Relaxed structures: BaSr3Cu2

Films of BaSr3Cu2 with (110) faces were cut to different thicknesses. Each has the bulk's composition, and bare surfaces. Indices refer to the conventional cell of the ordered crystal (C2/m). The in-plane lattice was held at the bulk's, and all atoms relaxed.

The (110) surface of BaSr3Cu2 (C2/m), 4.2 Å film, relaxed in r2SCAN:
12
Lattice="9.9295 0.1732 0 -2.0035 11.5797 0 0 0 16.4283" pbc="T T F"
Sr 1.226 9.651 6.555
Sr 2.507 2.579 6.696
Ba 7.614 3.226 7.128
Sr 5.126 6.983 7.527
Cu 8.373 7.47 7.513
Cu 4.948 1.197 7.77
Cu 2.99 0.284 8.658
Cu 7.491 5.764 8.915
Sr 0.808 6.078 8.901
Ba -1.68 9.835 9.3
Sr 3.427 10.481 9.732
Sr 4.709 3.41 9.873

The (110) surface of BaSr3Cu2 (C2/m), 4.2 Å film, relaxed in PBEsol:
12
Lattice="9.6044 0.0046 0 -2.1286 11.2413 0 0 0 16.4283" pbc="T T F"
Sr 0.98 9.343 6.567
Sr 2.433 2.517 6.705
Ba 7.33 3.224 7.063
Cu 8.03 7 7.402
Sr 4.805 6.66 7.483
Cu 4.814 1.059 7.731
Cu 2.841 0.244 8.697
Sr 0.722 5.884 8.946
Cu 7.101 5.549 9.026
Ba 7.801 9.325 9.365
Sr 3.094 10.028 9.723
Sr 4.547 3.202 9.861

The (110) surface of BaSr3Cu2 (C2/m), 8.3 Å film, relaxed in r2SCAN:
24
Lattice="9.9295 0.1732 0 -2.0035 11.5797 0 0 0 20.5959" pbc="T T F"
Sr 2.386 2.501 6.615
Sr 4.66 6.495 7.097
Sr 2.587 10.347 7.117
Ba 7.621 3.437 7.275
Cu 7.758 6.533 7.305
Cu 5.066 1.744 7.706
Ba 7.386 9.421 8.331
Cu 3.396 0.869 9.102
Sr 0.36 6.005 9.255
Cu 6.87 6.187 9.469
Sr 4.229 3.818 9.856
Sr 6.341 0.486 10.284
Sr 0.601 1.649 10.312
Sr 0.709 9.897 10.74
Cu 7.998 7.701 11.127
Sr 4.578 7.709 11.341
Cu 3.546 1.266 11.494
Ba 7.482 4.466 12.265
Cu 1.876 0.391 12.89
Cu 7.109 7.355 13.291
Ba 7.246 10.45 13.321
Sr 2.351 3.368 13.479
Sr 0.278 7.219 13.499
Sr 2.552 11.214 13.981

The (110) surface of BaSr3Cu2 (C2/m), 8.3 Å film, relaxed in PBEsol:
24
Lattice="9.6044 0.0046 0 -2.1286 11.2413 0 0 0 20.5959" pbc="T T F"
Sr 2.181 2.237 6.631
Sr 4.551 6.197 6.983
Sr 2.101 9.726 7.244
Ba 7.389 3.22 7.324
Cu 7.598 6.284 7.274
Cu 4.865 1.471 7.634
Ba 7.092 9.068 8.417
Cu 3.186 0.697 9.102
Sr 0.303 5.846 9.354
Cu 6.593 5.866 9.399
Sr 4.079 3.605 9.681
Sr 6.128 0.313 10.201
Sr 0.553 1.639 10.395
Sr 0.474 9.589 10.915
Sr 4.25 7.347 11.242
Cu 7.564 7.332 11.197
Cu 3.495 1.256 11.494
Ba 7.065 4.131 12.179
Cu 1.816 0.482 12.962
Cu 6.559 6.914 13.322
Ba 6.768 9.978 13.272
Sr 2.452 3.467 13.352
Sr 0.002 6.997 13.613
Sr 2.371 10.957 13.965

The (110) surface of BaSr3Cu2 (C2/m), 12.5 Å film, relaxed in r2SCAN:
36
Lattice="9.9295 0.1732 0 -2.0035 11.5797 0 0 0 24.7636" pbc="T T F"
Sr 2.187 1.82 6.511
Sr 5.002 6.615 6.653
Ba 7.713 3.404 7.2
Cu 8.046 6.6 7.173
Sr 2.366 9.907 7.509
Cu 5.003 1.44 7.583
Ba 7.619 9.473 8.462
Cu 3.411 0.764 9.215
Cu 6.853 6.212 9.175
Sr 4.077 3.814 9.279
Sr 0.264 6.114 9.493
Sr 6.385 0.558 10.174
Sr 0.709 1.766 10.535
Sr 4.43 7.606 10.851
Cu 7.543 7.423 11.265
Cu 3.741 1.655 11.49
Sr 1.026 10.12 11.523
Ba 7.01 4.383 11.851
Ba 6.862 10.158 12.913
Sr 2.917 4.249 13.241
Cu 2.205 1.134 13.273
Cu 6.328 7.119 13.498
Sr -0.488 6.762 13.912
Sr 5.237 1.022 14.228
Sr 9.49 2.404 14.59
Sr 3.678 8.254 15.271
Cu 2.534 2.025 15.548
Sr -0.135 10.555 15.484
Cu 7.019 8.329 15.589
Ba 6.252 5.068 16.302
Cu 0.943 1.348 17.18
Sr 1.576 4.461 17.254
Cu 5.825 7.941 17.591
Ba 6.159 11.137 17.563
Sr -1.06 7.753 18.111
Sr 3.758 0.968 18.252

The (110) surface of BaSr3Cu2 (C2/m), 12.5 Å film, relaxed in PBEsol:
36
Lattice="9.6044 0.0046 0 -2.1286 11.2413 0 0 0 24.7636" pbc="T T F"
Sr 1.994 1.557 6.562
Sr 4.94 6.434 6.661
Ba 7.463 3.233 7.305
Cu 7.935 6.406 7.261
Sr 1.973 9.368 7.546
Cu 4.79 1.208 7.584
Ba 7.363 9.146 8.626
Cu 3.169 0.545 9.223
Sr 3.895 3.601 9.204
Cu 6.617 5.917 9.19
Sr 0.206 5.916 9.662
Sr 6.146 0.355 10.124
Sr 0.625 1.725 10.6
Sr 4.216 7.303 10.795
Cu 7.268 7.126 11.313
Cu 3.61 1.541 11.466
Sr 0.782 9.712 11.604
Ba 6.695 4.069 11.818
Ba 6.488 9.779 12.946
Sr 2.796 4.131 13.159
Cu 2.097 1.061 13.297
Cu 5.914 6.722 13.451
Sr -0.638 6.54 13.968
Sr 5.082 0.876 14.163
Sr 9.166 2.251 14.64
Sr 3.372 7.927 15.101
Cu 2.537 2.056 15.54
Cu 6.566 7.93 15.574
Sr -0.317 10.242 15.56
Ba 5.82 4.702 16.137
Cu 0.917 1.393 17.18
Sr 1.605 4.475 17.217
Cu 5.248 7.441 17.503
Ba 5.72 10.614 17.459
Sr -1.361 7.409 18.103
Sr 3.713 1.045 18.201
